Relaxed structures: WMo3Te8

In WMo3Te8, every Te atom was replaced by S or Se. Each began in the structure of WMo3Te8, and the atoms and the lattice relaxed within its symmetry.

WMo3S8 (P-6m2), relaxed in rev-vdW-DF2 (VASP):
{"group": "P-6m2", "cell": {"a": 3.168, "c": 24.685}, "sites": [["Mo", "1b", 0, 0, 0.5], ["Mo", "2h", "1/3", "2/3", 0.2503], ["S", "2g", 0, 0, 0.1868], ["S", "2g", 0, 0, 0.3139], ["S", "2h", "1/3", "2/3", 0.0639], ["S", "2h", "1/3", "2/3", 0.4365], ["W", "1a", 0, 0, 0]]}
